Relaxed structures: BaCd

In BaCd, a fraction x of the Cd atoms was replaced by Zn. Every composition used one cell of 6 atoms with 3 of these sites, and the atoms and the lattice relaxed.

BaCd (R-3m), relaxed in PBEsol (VASP):
{"group": "R-3m", "cell": {"a": 5.871, "c": 7.186}, "sites": [["Ba", "3a", 0, 0, 0], ["Cd", "3b", 0, 0, 0.5]]}

BaCd (R-3m), relaxed in LDA (Quantum ESPRESSO):
{"group": "R-3m", "cell": {"a": 5.775, "c": 7.063}, "sites": [["Ba", "3a", 0, 0, 0], ["Cd", "3b", 0, 0, 0.5]]}

Ba3ZnCd2 (P-3m1), relaxed in LDA (Quantum ESPRESSO):
{"group": "P-3m1", "cell": {"a": 5.704, "c": 6.978}, "sites": [["Ba", "1a", 0, 0, 0], ["Ba", "2d", "1/3", "2/3", 0.657], ["Cd", "2d", "1/3", "2/3", 0.1589], ["Zn", "1b", 0, 0, 0.5]]}

Ba3Zn2Cd (P-3m1), relaxed in LDA (Quantum ESPRESSO):
{"group": "P-3m1", "cell": {"a": 5.63, "c": 6.879}, "sites": [["Ba", "1a", 0, 0, 0], ["Ba", "2d", "1/3", "2/3", 0.6774], ["Cd", "1b", 0, 0, 0.5], ["Zn", "2d", "1/3", "2/3", 0.1747]]}

BaZn (R-3m), relaxed in PBEsol (VASP):
{"group": "R-3m", "cell": {"a": 5.657, "c": 6.897}, "sites": [["Ba", "3a", 0, 0, 0], ["Zn", "3b", 0, 0, 0.5]]}

BaZn (R-3m), relaxed in LDA (Quantum ESPRESSO):
{"group": "R-3m", "cell": {"a": 5.553, "c": 6.762}, "sites": [["Ba", "3a", 0, 0, 0], ["Zn", "3b", 0, 0, 0.5]]}
